Relaxed structures: Sr5InGe2

One point defect at a time was put into Sr5InGe2: Sr vacancy (14-fold site); In vacancy; Ge-on-In antisite. The perfect cell has 32 atoms. Its lattice was held, and the atoms relaxed.

Sr5InGe2 (Fmmm), relaxed in r2SCAN+D3(BJ)-ATM:
{"group": "Fmmm", "cell": {"a": 11.709, "b": 11.709, "c": 16.198}, "sites": [["Ge", "8g", 0.1113, 0, 0], ["Ge", "8h", 0, 0.1114, 0.5], ["In", "8f", 0.25, 0.25, 0.25], ["Sr", "8e", 0.25, 0.25, 0], ["Sr", "16m", 0, 0.1767, 0.1358], ["Sr", "16n", 0.1766, 0, 0.3642]]}

A neutral Sr vacancy (14-fold site) in Sr5InGe2 (Fmmm), 32-atom cell, relaxed in r2SCAN:
{"group": "C2/m", "cell": {"a": 11.769, "b": 16.302, "c": 11.769, "beta": 90.0}, "sites": [["Ge", "4i", 0.1397, 0.5, 0.7515], ["Ge", "4i", 0.1445, 0, 0.263], ["Ge", "4i", 0.2354, 0.5, 0.1463], ["Ge", "4i", 0.2491, 0, 0.6383], ["In", "4g", 0, 0.2624, 0], ["In", "4h", 0, 0.247, 0.5], ["Sr", "2b", 0, 0.5, 0], ["Sr", "2c", 0, 0, 0.5], ["Sr", "2d", 0, 0.5, 0.5], ["Sr", "8j", 0.0675, 0.1257, 0.7668], ["Sr", "8j", 0.0686, 0.3617, 0.2518], ["Sr", "8j", 0.2333, 0.1265, 0.0662], ["Sr", "8j", 0.2495, 0.3623, 0.571]]}

A neutral Sr vacancy (14-fold site) in Sr5InGe2 (Fmmm), 32-atom cell, relaxed in PBEsol:
{"group": "C2/m", "cell": {"a": 11.608, "b": 16.088, "c": 11.609, "beta": 90.0}, "sites": [["Ge", "4i", 0.1381, 0.5, 0.7525], ["Ge", "4i", 0.144, 0, 0.2625], ["Ge", "4i", 0.2356, 0.5, 0.1458], ["Ge", "4i", 0.2484, 0, 0.6365], ["In", "4g", 0, 0.2631, 0], ["In", "4h", 0, 0.2461, 0.5], ["Sr", "2b", 0, 0.5, 0], ["Sr", "2c", 0, 0, 0.5], ["Sr", "2d", 0, 0.5, 0.5], ["Sr", "8j", 0.0685, 0.1276, 0.7659], ["Sr", "8j", 0.0709, 0.3601, 0.2524], ["Sr", "8j", 0.2338, 0.1283, 0.0667], ["Sr", "8j", 0.2488, 0.3607, 0.5734]]}

A neutral Sr vacancy (14-fold site) in Sr5InGe2 (Fmmm), 32-atom cell, relaxed in r2SCAN+D3(BJ)-ATM:
{"group": "C2/m", "cell": {"a": 11.709, "b": 16.198, "c": 11.709, "beta": 90.0}, "sites": [["Ge", "4i", 0.1395, 0.5, 0.7516], ["Ge", "4i", 0.1443, 0, 0.2625], ["Ge", "4i", 0.2358, 0.5, 0.1462], ["Ge", "4i", 0.2491, 0, 0.6379], ["In", "4g", 0, 0.2625, 0], ["In", "4h", 0, 0.2468, 0.5], ["Sr", "2b", 0, 0.5, 0], ["Sr", "2c", 0, 0, 0.5], ["Sr", "2d", 0, 0.5, 0.5], ["Sr", "8j", 0.0677, 0.1265, 0.7666], ["Sr", "8j", 0.0689, 0.3612, 0.252], ["Sr", "8j", 0.2332, 0.1271, 0.0661], ["Sr", "8j", 0.2493, 0.3617, 0.5716]]}

A neutral In vacancy in Sr5InGe2 (Fmmm), 32-atom cell, relaxed in r2SCAN:
{"group": "C222", "cell": {"a": 11.769, "b": 16.302, "c": 11.769}, "sites": [["Ge", "4k", 0.25, 0.25, 0.6377], ["Ge", "4k", 0.25, 0.25, 0.8639], ["Ge", "8l", 0.1369, 0.252, 0.2484], ["In", "2a", 0, 0, 0], ["In", "2c", 0, 0.5, 0.5], ["In", "2d", 0, 0, 0.5], ["Sr", "4g", 0, 0.2422, 0], ["Sr", "4h", 0, 0.2457, 0.5], ["Sr", "8l", 0.0752, 0.3826, 0.7433], ["Sr", "8l", 0.076, 0.1132, 0.7488], ["Sr", "8l", 0.2464, 0.1157, 0.0767], ["Sr", "8l", 0.2486, 0.3851, 0.4257]]}

A neutral In vacancy in Sr5InGe2 (Fmmm), 32-atom cell, relaxed in PBEsol:
{"group": "C222", "cell": {"a": 11.608, "b": 16.088, "c": 11.609}, "sites": [["Ge", "4k", 0.25, 0.25, 0.6374], ["Ge", "4k", 0.25, 0.25, 0.8644], ["Ge", "8l", 0.1365, 0.2516, 0.2488], ["In", "2a", 0, 0, 0], ["In", "2c", 0, 0.5, 0.5], ["In", "2d", 0, 0, 0.5], ["Sr", "4g", 0, 0.2409, 0], ["Sr", "4h", 0, 0.2463, 0.5], ["Sr", "8l", 0.0755, 0.3841, 0.7447], ["Sr", "8l", 0.0769, 0.1116, 0.7484], ["Sr", "8l", 0.2485, 0.1143, 0.0771], ["Sr", "8l", 0.2488, 0.3868, 0.4248]]}

A neutral In vacancy in Sr5InGe2 (Fmmm), 32-atom cell, relaxed in r2SCAN+D3(BJ)-ATM:
{"group": "C222", "cell": {"a": 11.709, "b": 16.198, "c": 11.709}, "sites": [["Ge", "4k", 0.25, 0.25, 0.6376], ["Ge", "4k", 0.25, 0.25, 0.864], ["Ge", "8l", 0.1368, 0.2519, 0.2484], ["In", "2a", 0, 0, 0], ["In", "2c", 0, 0.5, 0.5], ["In", "2d", 0, 0, 0.5], ["Sr", "4g", 0, 0.2416, 0], ["Sr", "4h", 0, 0.2459, 0.5], ["Sr", "8l", 0.0751, 0.3832, 0.7438], ["Sr", "8l", 0.0762, 0.1126, 0.7486], ["Sr", "8l", 0.2472, 0.1152, 0.0766], ["Sr", "8l", 0.2486, 0.3858, 0.4254]]}

A neutral Ge-on-In antisite in Sr5InGe2 (Fmmm), 32-atom cell, relaxed in r2SCAN:
{"group": "C222", "cell": {"a": 11.769, "b": 16.302, "c": 11.769}, "sites": [["Ge", "2b", 0, 0.5, 0], ["Ge", "4k", 0.25, 0.25, 0.6403], ["Ge", "4k", 0.25, 0.25, 0.8631], ["Ge", "8l", 0.1385, 0.2505, 0.2494], ["In", "2a", 0, 0, 0], ["In", "2c", 0, 0.5, 0.5], ["In", "2d", 0, 0, 0.5], ["Sr", "4g", 0, 0.2399, 0], ["Sr", "4h", 0, 0.2554, 0.5], ["Sr", "8l", 0.0721, 0.387, 0.759], ["Sr", "8l", 0.0723, 0.1149, 0.748], ["Sr", "8l", 0.2407, 0.388, 0.0732], ["Sr", "8l", 0.2484, 0.1158, 0.4283]]}

A neutral Ge-on-In antisite in Sr5InGe2 (Fmmm), 32-atom cell, relaxed in PBEsol:
{"group": "C222", "cell": {"a": 11.608, "b": 16.088, "c": 11.609}, "sites": [["Ge", "2b", 0, 0.5, 0], ["Ge", "4k", 0.25, 0.25, 0.6394], ["Ge", "4k", 0.25, 0.25, 0.8636], ["Ge", "8l", 0.1379, 0.2504, 0.2495], ["In", "2a", 0, 0, 0], ["In", "2c", 0, 0.5, 0.5], ["In", "2d", 0, 0, 0.5], ["Sr", "4g", 0, 0.241, 0], ["Sr", "4h", 0, 0.2547, 0.5], ["Sr", "8l", 0.0731, 0.3886, 0.7585], ["Sr", "8l", 0.0734, 0.1133, 0.7482], ["Sr", "8l", 0.2411, 0.3893, 0.0739], ["Sr", "8l", 0.2487, 0.1139, 0.427]]}

A neutral Ge-on-In antisite in Sr5InGe2 (Fmmm), 32-atom cell, relaxed in r2SCAN+D3(BJ)-ATM:
{"group": "C222", "cell": {"a": 11.709, "b": 16.198, "c": 11.709}, "sites": [["Ge", "2b", 0, 0.5, 0], ["Ge", "4k", 0.25, 0.25, 0.6401], ["Ge", "4k", 0.25, 0.25, 0.8632], ["Ge", "8l", 0.1384, 0.2505, 0.2494], ["In", "2a", 0, 0, 0], ["In", "2c", 0, 0.5, 0.5], ["In", "2d", 0, 0, 0.5], ["Sr", "4g", 0, 0.24, 0], ["Sr", "4h", 0, 0.2556, 0.5], ["Sr", "8l", 0.0721, 0.1145, 0.7479], ["Sr", "8l", 0.0724, 0.3877, 0.7589], ["Sr", "8l", 0.2407, 0.3883, 0.073], ["Sr", "8l", 0.2483, 0.115, 0.428]]}
